CsKCd2AsP (C2/m)

CsKCd2AsP was derived from CsKCd2P2 (P-3m1) by replacing 50% of the P by As in an ordered pattern.

The geometry is from r2SCAN (our DFT code, 500 eV cutoff) under symmetry constraints. Single-point runs followed with the hybrid HSE06 (VASP). Values from PBEsol (our DFT code) and the machine-learned potential PET-MAD-S 1.6 follow a separate relaxation.

Computing times, on virtual CPUs of a shared AMD EPYC server
Method | k-points | One run
r2SCAN (our DFT code) | 6×6×6 | 2.2 min on 2 CPUs
PBEsol (our DFT code) | 6×6×6 | 2.4 min on 1 CPU
TM (VASP) | 6×6×6 | not given
r2SCAN+D3(BJ)-ATM (our DFT code) | 6×6×6 | 67 s on 2 CPUs
HSE06 (VASP) | 3×3×3 | not given
HISS (our DFT code) | 4×4×4 | 97 s on 6 CPUs
PET-MAD-S 1.6 | n/a | under 1 s on 1 CPU
One run is the wall time to compute the 12-atom cell from scratch, at fixed geometry with those k-points, plus any analysis of its bands, orbitals and charges, which differs between methods. Semilocal runs correct the energies, forces and stresses of HISS (our DFT code) for a coarse k-mesh, and a single run's time leaves them out.

The formation energy's elemental references include orthorhombic P.

The crystal is monoclinic, C2/m (No. 12), with a = 22.939 Å, b = 4.486 Å, c = 7.767 Å, β = 109.8°. Its sites are As 4i (0.1167, 0, 0.782); P 4i (0.6151, 0, 0.283); K 2d (0, 1/2, 1/2), 2a (0, 0, 0); Cd 4i (0.1139, 0, 0.440), 4i (0.3853, 0, 0.044); Cs 4i (0.2509, 0, 0.254).

At 0 K, r2SCAN finds no imaginary vibration at the zone centre.

Property | Method and value
Band gap (eV) | r2SCAN gives 0.45, HSE06 gives 0.76, PBEsol gives 0.08
Formation energy (eV/atom) | r2SCAN gives −0.502, PBEsol gives −0.363, PET-MAD-S 1.6 gives −0.514
Volume per atom (Å³) | r2SCAN gives 31.34, PBEsol gives 30.43, PET-MAD-S 1.6 gives 31.27
Bulk modulus (GPa) | PBEsol gives 30, PET-MAD-S 1.6 gives 31
Harmonic-mean electron mass (m_e) | r2SCAN gives 0.052
Harmonic-mean hole mass (m_e) | r2SCAN gives 0.10

In r2SCAN the gap is direct in this ordered cell; the valence edge is mainly As p and P p. The hybrid HISS in our DFT code disagrees on the band gap, giving 1.04 eV.